Relaxed structures: RhTeS2

Films of RhTeS2 with (11-20) faces were cut to different thicknesses. Each has the bulk's composition, and bare surfaces. Indices refer to the conventional cell of the ordered crystal (R-3m). The in-plane lattice was held at the bulk's, and all atoms relaxed.

RhTeS2 (R-3m), relaxed in PBEsol:
{"group": "R-3m", "cell": {"a": 3.54, "c": 22.81}, "sites": [["Rh", "3a", 0, 0, 0], ["S", "6c", 0, 0, 0.3842], ["Te", "3b", 0, 0, 0.5]]}

The (11-20) surface of RhTeS2 (R-3m), 3.5 Å film, relaxed in r2SCAN:
8
Lattice="7.9441 0.0005 0 -1.6056 5.9733 0 0 0 14.7699" pbc="T T F"
S 6.22 1.046 6.51
S 0.119 4.928 6.51
Rh -0.803 2.987 7.265
Te 3.169 2.987 7.26
Rh 0 0 7.505
Te 3.972 0 7.51
S 0.921 1.941 8.26
S 5.417 4.033 8.26

The (11-20) surface of RhTeS2 (R-3m), 3.5 Å film, relaxed in PBEsol:
8
Lattice="7.8734 0.0001 0 -1.5916 5.921 0 0 0 14.7699" pbc="T T F"
S 6.156 1.052 6.498
S 0.126 4.869 6.498
Rh -0.796 2.961 7.292
Te 3.141 2.961 7.261
Rh 0 0 7.478
Te 3.937 0 7.509
S 0.922 1.909 8.272
S 5.36 4.012 8.272

The (11-20) surface of RhTeS2 (R-3m), 5.3 Å film, relaxed in r2SCAN:
12
Lattice="7.9441 0.0005 0 -1.6056 5.9733 0 0 0 16.5397" pbc="T T F"
S 6.488 0.767 6.535
S -0.15 5.206 6.535
Rh -0.803 2.987 6.721
Te 3.972 0 6.848
Rh 0 0 8.27
S 0.64 2.237 8.27
Te 3.169 2.987 8.27
S 5.699 3.736 8.27
Te 3.972 0 9.691
Rh -0.803 2.987 9.819
S 6.488 0.767 10.005
S -0.15 5.206 10.005

The (11-20) surface of RhTeS2 (R-3m), 5.3 Å film, relaxed in PBEsol:
12
Lattice="7.8734 0.0001 0 -1.5916 5.921 0 0 0 16.5397" pbc="T T F"
S 6.453 0.762 6.536
S -0.171 5.16 6.536
Rh -0.796 2.961 6.733
Te 3.937 0 6.863
Rh 0 0 8.27
S 0.639 2.215 8.27
Te 3.141 2.961 8.27
S 5.642 3.706 8.27
Te 3.937 0 9.676
Rh -0.796 2.961 9.807
S 6.453 0.762 10.004
S -0.171 5.16 10.004

The (11-20) surface of RhTeS2 (R-3m), 7.1 Å film, relaxed in r2SCAN:
16
Lattice="7.9441 0.0005 0 -1.6056 5.9733 0 0 0 18.3096" pbc="T T F"
S 6.504 0.75 6.524
S -0.165 5.224 6.524
Rh -0.803 2.987 6.674
Te 3.972 0 6.991
Te 3.169 2.987 7.618
Rh 0 0 8.234
S 0.627 2.259 8.222
S 5.712 3.714 8.222
S 6.514 0.728 10.087
Rh -0.803 2.987 10.075
S -0.176 5.246 10.087
Te 3.972 0 10.691
Te 3.169 2.987 11.319
Rh 0 0 11.635
S 0.637 2.237 11.786
S 5.701 3.737 11.786

The (11-20) surface of RhTeS2 (R-3m), 7.1 Å film, relaxed in PBEsol:
16
Lattice="7.8734 0.0001 0 -1.5916 5.921 0 0 0 18.3096" pbc="T T F"
S 6.446 0.748 6.547
S -0.164 5.173 6.547
Rh -0.796 2.961 6.694
Te 3.937 0 7.072
Te 3.141 2.961 7.676
S 0.613 2.237 8.247
S 5.668 3.684 8.247
Rh 0 0 8.254
S 6.464 0.723 10.062
Rh -0.796 2.961 10.056
S -0.182 5.198 10.062
Te 3.937 0 10.633
Te 3.141 2.961 11.238
Rh 0 0 11.616
S 0.632 2.212 11.762
S 5.65 3.709 11.762

The (11-20) surface of RhTeS2 (R-3m), 8.8 Å film, relaxed in r2SCAN:
20
Lattice="7.9441 0.0005 0 -1.6056 5.9733 0 0 0 20.0795" pbc="T T F"
S 6.508 0.757 6.508
S -0.17 5.217 6.508
Rh -0.803 2.987 6.666
Te 3.972 0 6.975
Te 3.169 2.987 7.838
Rh 0 0 8.232
S 0.613 2.273 8.237
S 5.726 3.701 8.237
Te 3.972 0 10.04
S 6.545 0.699 10.04
Rh -0.803 2.987 10.04
S -0.207 5.275 10.04
Rh 0 0 11.847
S 0.613 2.273 11.842
S 5.726 3.701 11.842
Te 3.169 2.987 12.242
Te 3.972 0 13.105
Rh -0.803 2.987 13.413
S 6.508 0.757 13.572
S -0.17 5.217 13.572

The (11-20) surface of RhTeS2 (R-3m), 8.8 Å film, relaxed in PBEsol:
20
Lattice="7.8734 0.0001 0 -1.5916 5.921 0 0 0 20.0795" pbc="T T F"
S 6.462 0.753 6.522
S -0.18 5.168 6.522
Rh -0.796 2.961 6.681
Te 3.937 0 7.011
Te 3.141 2.961 7.912
Rh 0 0 8.245
S 0.599 2.252 8.257
S 5.683 3.669 8.257
Te 3.937 0 10.04
S 6.502 0.691 10.04
Rh -0.796 2.961 10.04
S -0.22 5.23 10.04
Rh 0 0 11.834
S 0.599 2.252 11.823
S 5.683 3.669 11.823
Te 3.141 2.961 12.167
Te 3.937 0 13.069
Rh -0.796 2.961 13.398
S 6.462 0.753 13.557
S -0.18 5.168 13.557
